Hf2Si3Ge5 (I-4m2)

This crystal was derived from Sn2Si3Ge5 (I-4m2; itself made from SiGe by substitution) by replacing Sn by Hf.

How was it computed?
Structure relaxed by PBEsol in a DFT program. Relaxed separately: the machine-learned potential PET-MAD-S 1.6.

Computing times, on virtual CPUs of a shared Intel Xeon (Granite Rapids) server
Method | k-points | One run
PBEsol | 8×8×8 | 2.7 min on 2 CPUs
PET-MAD-S 1.6 | n/a | under 1 s on 1 CPU
One run is the wall time to compute the 10-atom cell from scratch, at fixed geometry with those k-points, plus any analysis of its bands, orbitals and charges, which differs between methods.

A machine-learned potential finds that this structure, once disturbed, distorts and gains at least 284 meV per atom. The density of states is a broadened average over interpolated bands, and can be 20% or more from the value at the Fermi level itself.

Where are the atoms?
The crystal is tetragonal (I-4m2). Its primitive cell in POSCAR format:
Hf2Si3Ge5
1.0
-1.979 1.979 15.1652
1.979 -1.979 15.1652
1.979 1.979 -15.1652
Si Ge Hf
3 5 2
Direct
0 0 0
0.7957 0.7957 0
0.2043 0.2043 0
0.4545 0.9545 0.5
0.8404 0.3404 0.5
0.25 0.75 0.5
0.6596 0.1596 0.5
0.0455 0.5455 0.5
0.3978 0.3978 0
0.6022 0.6022 0

What is known of its stability?
At 0 K, PET-MAD-S 1.6 finds it unstable, with imaginary vibration at the zone centre (down to 29i cm⁻¹). In PBEsol it is unstable against its elements.

What does the calculation predict?
Property | Method and value
Formation energy (eV/atom) | PBEsol gives 0.331, PET-MAD-S 1.6 gives 0.306
Volume per atom (Å³) | PBEsol gives 23.76, PET-MAD-S 1.6 gives 24.17
Density of states at E_F (states/eV per atom) | PBEsol gives 0.30

It has no band gap in PBEsol, and the states at the Fermi level are mainly Hf d and Ge p.